Relaxed structures: HfZr2TaSe8

A uniaxial stress strained HfZr2TaSe8 along [100]. Positive strain is tensile. Indices refer to the conventional cell of the ordered crystal (P2/m). The atoms and the rest of the lattice relaxed, so that the only stress is the imposed one.

HfZr2TaSe8 (P2/m), relaxed in r2SCAN+D3(BJ) (VASP):
{"group": "P2/m", "cell": {"a": 6.406, "b": 3.69, "c": 12.393, "beta": 90.1}, "sites": [["Hf", "1e", 0.5, 0.5, 0], ["Se", "2m", 0.3228, 0, 0.6282], ["Se", "2m", 0.3365, 0, 0.1282], ["Se", "2n", 0.1568, 0.5, 0.3733], ["Se", "2n", 0.1696, 0.5, 0.8712], ["Ta", "1c", 0, 0, 0.5], ["Zr", "1a", 0, 0, 0], ["Zr", "1h", 0.5, 0.5, 0.5]]}

HfZr2TaSe8 (P2/m), relaxed in optB88-vdW (CP2K):
{"group": "P2/m", "cell": {"a": 6.438, "b": 3.71, "c": 12.514, "beta": 90.07}, "sites": [["Hf", "1e", 0.5, 0.5, 0], ["Se", "2m", 0.3233, 0, 0.6285], ["Se", "2m", 0.3363, 0, 0.1285], ["Se", "2n", 0.1572, 0.5, 0.3729], ["Se", "2n", 0.1696, 0.5, 0.871], ["Ta", "1c", 0, 0, 0.5], ["Zr", "1a", 0, 0, 0], ["Zr", "1h", 0.5, 0.5, 0.5]]}

HfZr2TaSe8 (P2/m), +0.8% uniaxial strain along [100], relaxed in r2SCAN+D3(BJ) (VASP):
{"group": "P2/m", "cell": {"a": 6.458, "b": 3.684, "c": 12.374, "beta": 90.25}, "sites": [["Hf", "1e", 0.5, 0.5, 0], ["Se", "2m", 0.3225, 0, 0.628], ["Se", "2m", 0.3364, 0, 0.128], ["Se", "2n", 0.1567, 0.5, 0.3735], ["Se", "2n", 0.1698, 0.5, 0.8715], ["Ta", "1c", 0, 0, 0.5], ["Zr", "1a", 0, 0, 0], ["Zr", "1h", 0.5, 0.5, 0.5]]}

HfZr2TaSe8 (P2/m), +0.8% uniaxial strain along [100], relaxed in rev-vdW-DF2 (VASP):
{"group": "P2/m", "cell": {"a": 6.427, "b": 3.668, "c": 12.317, "beta": 90.24}, "sites": [["Hf", "1e", 0.5, 0.5, 0], ["Se", "2m", 0.3232, 0, 0.6308], ["Se", "2m", 0.3358, 0, 0.1311], ["Se", "2n", 0.1569, 0.5, 0.3705], ["Se", "2n", 0.1694, 0.5, 0.8685], ["Ta", "1c", 0, 0, 0.5], ["Zr", "1a", 0, 0, 0], ["Zr", "1h", 0.5, 0.5, 0.5]]}

HfZr2TaSe8 (P2/m), +1.6% uniaxial strain along [100], relaxed in r2SCAN+D3(BJ) (VASP):
{"group": "P2/m", "cell": {"a": 6.509, "b": 3.679, "c": 12.357, "beta": 90.4}, "sites": [["Hf", "1e", 0.5, 0.5, 0], ["Se", "2m", 0.3222, 0, 0.6277], ["Se", "2m", 0.3364, 0, 0.1278], ["Se", "2n", 0.1566, 0.5, 0.3737], ["Se", "2n", 0.17, 0.5, 0.8717], ["Ta", "1c", 0, 0, 0.5], ["Zr", "1a", 0, 0, 0], ["Zr", "1h", 0.5, 0.5, 0.5]]}

HfZr2TaSe8 (P2/m), +1.6% uniaxial strain along [100], relaxed in rev-vdW-DF2 (VASP):
{"group": "P2/m", "cell": {"a": 6.478, "b": 3.663, "c": 12.297, "beta": 90.39}, "sites": [["Hf", "1e", 0.5, 0.5, 0], ["Se", "2m", 0.3229, 0, 0.6306], ["Se", "2m", 0.3357, 0, 0.1309], ["Se", "2n", 0.1568, 0.5, 0.3707], ["Se", "2n", 0.1696, 0.5, 0.8687], ["Ta", "1c", 0, 0, 0.5], ["Zr", "1a", 0, 0, 0], ["Zr", "1h", 0.5, 0.5, 0.5]]}

HfZr2TaSe8 (P2/m), +2.4% uniaxial strain along [100], relaxed in r2SCAN+D3(BJ) (VASP):
{"group": "P2/m", "cell": {"a": 6.56, "b": 3.674, "c": 12.337, "beta": 90.54}, "sites": [["Hf", "1e", 0.5, 0.5, 0], ["Se", "2m", 0.3219, 0, 0.6274], ["Se", "2m", 0.3363, 0, 0.1276], ["Se", "2n", 0.1565, 0.5, 0.3739], ["Se", "2n", 0.1702, 0.5, 0.872], ["Ta", "1c", 0, 0, 0.5], ["Zr", "1a", 0, 0, 0], ["Zr", "1h", 0.5, 0.5, 0.5]]}

HfZr2TaSe8 (P2/m), +2.4% uniaxial strain along [100], relaxed in rev-vdW-DF2 (VASP):
{"group": "P2/m", "cell": {"a": 6.529, "b": 3.658, "c": 12.276, "beta": 90.52}, "sites": [["Hf", "1e", 0.5, 0.5, 0], ["Se", "2m", 0.3224, 0, 0.6304], ["Se", "2m", 0.3355, 0, 0.1307], ["Se", "2n", 0.1568, 0.5, 0.3709], ["Se", "2n", 0.1699, 0.5, 0.8689], ["Ta", "1c", 0, 0, 0.5], ["Zr", "1a", 0, 0, 0], ["Zr", "1h", 0.5, 0.5, 0.5]]}

HfZr2TaSe8 (P2/m), +2.4% uniaxial strain along [100], relaxed in optB88-vdW (CP2K):
{"group": "P2/m", "cell": {"a": 6.592, "b": 3.694, "c": 12.448, "beta": 90.52}, "sites": [["Hf", "1e", 0.5, 0.5, 0], ["Se", "2m", 0.3226, 0, 0.6278], ["Se", "2m", 0.3362, 0, 0.128], ["Se", "2n", 0.1567, 0.5, 0.3734], ["Se", "2n", 0.17, 0.5, 0.8716], ["Ta", "1c", 0, 0, 0.5], ["Zr", "1a", 0, 0, 0], ["Zr", "1h", 0.5, 0.5, 0.5]]}

HfZr2TaSe8 (P2/m), +2.4% uniaxial strain along [100], other dimensions held, relaxed in r2SCAN+D3(BJ) (VASP):
{"group": "P2/m", "cell": {"a": 6.56, "b": 3.69, "c": 12.392, "beta": 90.1}, "sites": [["Hf", "1e", 0.5, 0.5, 0], ["Se", "2m", 0.3205, 0, 0.6267], ["Se", "2m", 0.3349, 0, 0.1268], ["Se", "2n", 0.1579, 0.5, 0.3746], ["Se", "2n", 0.1715, 0.5, 0.8727], ["Ta", "1c", 0, 0, 0.5], ["Zr", "1a", 0, 0, 0], ["Zr", "1h", 0.5, 0.5, 0.5]]}

HfZr2TaSe8 (P2/m), +2.4% uniaxial strain along [100], other dimensions held, relaxed in rev-vdW-DF2 (VASP):
{"group": "P2/m", "cell": {"a": 6.529, "b": 3.673, "c": 12.332, "beta": 90.08}, "sites": [["Hf", "1e", 0.5, 0.5, 0], ["Se", "2m", 0.321, 0, 0.6296], ["Se", "2m", 0.3342, 0, 0.1299], ["Se", "2n", 0.1581, 0.5, 0.3717], ["Se", "2n", 0.1713, 0.5, 0.8697], ["Ta", "1c", 0, 0, 0.5], ["Zr", "1a", 0, 0, 0], ["Zr", "1h", 0.5, 0.5, 0.5]]}
